Relaxed structures: Ta2O5

Hydrostatic pressure was applied to Ta2O5. The atoms and the lattice relaxed at each pressure.

Ta2O5 (Cmmm), at 2.5 GPa, relaxed in PBEsol (VASP):
{"group": "Cmmm", "cell": {"a": 3.831, "b": 12.967, "c": 3.854}, "sites": [["O", "2a", 0, 0, 0], ["O", "4i", 0, 0.3149, 0], ["O", "4j", 0, 0.1499, 0.5], ["Ta", "4i", 0, 0.1463, 0]]}

Ta2O5 (Cmmm), at 5 GPa, relaxed in PBEsol (VASP):
{"group": "Cmmm", "cell": {"a": 3.817, "b": 12.919, "c": 3.843}, "sites": [["O", "2a", 0, 0, 0], ["O", "4i", 0, 0.3151, 0], ["O", "4j", 0, 0.1503, 0.5], ["Ta", "4i", 0, 0.1463, 0]]}

Ta2O5 (Cmmm), at 7.5 GPa, relaxed in PBEsol (VASP):
{"group": "Cmmm", "cell": {"a": 3.804, "b": 12.872, "c": 3.833}, "sites": [["O", "2a", 0, 0, 0], ["O", "4i", 0, 0.3152, 0], ["O", "4j", 0, 0.1507, 0.5], ["Ta", "4i", 0, 0.1464, 0]]}
